Relaxed structures: ZrFe2

In ZrFe2, every Zr atom was replaced by Sc, Y, Lu or Hf. Each began in the structure of ZrFe2, and the atoms and the lattice relaxed within its symmetry.

ScFe2 (Fd-3m), spin-polarized, relaxed in PBEsol (GPAW):
{"group": "Fd-3m", "origin": 2, "cell": {"a": 6.861}, "sites": [["Fe", "16d", 0, 0, 0.5], ["Sc", "8a", 0.125, 0.125, 0.125]]}

LuFe2 (Fd-3m), spin-polarized, relaxed in PBEsol (GPAW):
{"group": "Fd-3m", "origin": 2, "cell": {"a": 7.029}, "sites": [["Fe", "16d", 0, 0, 0.5], ["Lu", "8a", 0.125, 0.125, 0.125]]}

YFe2 (Fd-3m), held on the lattice of ZrFe2, spin-polarized, relaxed in PBEsol (GPAW):
{"group": "Fd-3m", "origin": 2, "cell": {"a": 6.935}, "sites": [["Fe", "16d", 0, 0, 0.5], ["Y", "8a", 0.125, 0.125, 0.125]]}
